Relaxed structures: Al2B2N3As

In Al2B2N3As at 1 GPa, every Al atom was replaced by Ga or In. Each began in the structure of Al2B2N3As, and the atoms and the lattice relaxed at 1 GPa within its symmetry.

Al2B2N3As (R3m), at 1 GPa, relaxed in rev-vdW-DF2 (VASP):
{"group": "R3m", "cell": {"a": 2.765, "c": 37.548}, "sites": [["Al", "3a", 0, 0, 0.2855], ["Al", "3a", 0, 0, 0.7454], ["As", "3a", 0, 0, 0.5337], ["B", "3a", 0, 0, 0.0174], ["B", "3a", 0, 0, 0.4755], ["N", "3a", 0, 0, 0.0587], ["N", "3a", 0, 0, 0.3373], ["N", "3a", 0, 0, 0.7965]]}

Ga2B2N3As (R3m), at 1 GPa, relaxed in rev-vdW-DF2 (VASP):
{"group": "R3m", "cell": {"a": 2.776, "c": 38.625}, "sites": [["As", "3a", 0, 0, 0.4677], ["B", "3a", 0, 0, 0.5241], ["B", "3a", 0, 0, 0.9827], ["Ga", "3a", 0, 0, 0.2539], ["Ga", "3a", 0, 0, 0.7141], ["N", "3a", 0, 0, 0.2027], ["N", "3a", 0, 0, 0.6619], ["N", "3a", 0, 0, 0.943]]}

In2B2N3As (R3m), at 1 GPa, relaxed in rev-vdW-DF2 (VASP):
{"group": "R3m", "cell": {"a": 2.885, "c": 40.728}, "sites": [["As", "3a", 0, 0, 0.4671], ["B", "3a", 0, 0, 0.5198], ["B", "3a", 0, 0, 0.9846], ["In", "3a", 0, 0, 0.2521], ["In", "3a", 0, 0, 0.7179], ["N", "3a", 0, 0, 0.1974], ["N", "3a", 0, 0, 0.6632], ["N", "3a", 0, 0, 0.9479]]}
